Relaxed structures: FeNi3B4

In FeNi3B4, every Ni atom was replaced by Co, Pd or Pt. Each began in the structure of FeNi3B4, and the atoms and the lattice relaxed within its symmetry.

FePt3B4 (Pm), held on the lattice of FeNi3B4, relaxed in PBEsol:
{"group": "Pm", "cell": {"a": 3.905, "b": 2.964, "c": 5.662, "beta": 108.13}, "sites": [["B", "1a", 0.3431, 0, 0.2091], ["B", "1a", 0.8408, 0, 0.7294], ["B", "1b", 0.1139, 0.5, 0.2638], ["B", "1b", 0.6811, 0.5, 0.8056], ["Fe", "1a", 0.8011, 0, 0.0706], ["Pt", "1a", 0.2646, 0, 0.5724], ["Pt", "1b", 0.2512, 0.5, 0.9355], ["Pt", "1b", 0.7042, 0.5, 0.4136]]}
